Relaxed structures: HfZrO4

A uniaxial stress strained HfZrO4 along [110]. Positive strain is tensile. The atoms and the rest of the lattice relaxed, so that the only stress is the imposed one.

HfZrO4 (P-4m2), relaxed in PBE (VASP):
{"group": "P-4m2", "cell": {"a": 3.605, "c": 5.255}, "sites": [["Hf", "1a", 0, 0, 0], ["O", "2g", 0, 0.5, 0.1923], ["O", "2g", 0, 0.5, 0.6962], ["Zr", "1c", 0.5, 0.5, 0.5]]}

HfZrO4 (P-4m2), -1.6% uniaxial strain along [110], relaxed in PBE (VASP):
{"group": "C222", "cell": {"a": 5.017, "b": 5.12, "c": 5.271}, "sites": [["Hf", "2a", 0, 0, 0], ["O", "4k", 0.25, 0.25, 0.1927], ["O", "4k", 0.25, 0.25, 0.6968], ["Zr", "2c", 0, 0.5, 0.5]]}

HfZrO4 (P-4m2), -0.8% uniaxial strain along [110], relaxed in PBE (VASP):
{"group": "C222", "cell": {"a": 5.058, "b": 5.109, "c": 5.262}, "sites": [["Hf", "2a", 0, 0, 0], ["O", "4k", 0.25, 0.25, 0.1926], ["O", "4k", 0.25, 0.25, 0.6966], ["Zr", "2c", 0, 0.5, 0.5]]}

HfZrO4 (P-4m2), +0.8% uniaxial strain along [110], relaxed in PBE (VASP):
{"group": "C222", "cell": {"a": 5.089, "b": 5.14, "c": 5.249}, "sites": [["Hf", "2a", 0, 0, 0], ["O", "4k", 0.25, 0.25, 0.3043], ["O", "4k", 0.25, 0.25, 0.8083], ["Zr", "2c", 0, 0.5, 0.5]]}

HfZrO4 (P-4m2), +1.6% uniaxial strain along [110], relaxed in PBE (VASP):
{"group": "C222", "cell": {"a": 5.078, "b": 5.18, "c": 5.244}, "sites": [["Hf", "2a", 0, 0, 0], ["O", "4k", 0.25, 0.25, 0.305], ["O", "4k", 0.25, 0.25, 0.8089], ["Zr", "2c", 0, 0.5, 0.5]]}

HfZrO4 (P-4m2), +1.6% uniaxial strain along [110], other dimensions held, relaxed in PBE (VASP):
{"group": "C222", "cell": {"a": 5.099, "b": 5.18, "c": 5.255}, "sites": [["Hf", "2a", 0, 0, 0], ["O", "4k", 0.25, 0.25, 0.3061], ["O", "4k", 0.25, 0.25, 0.81], ["Zr", "2c", 0, 0.5, 0.5]]}
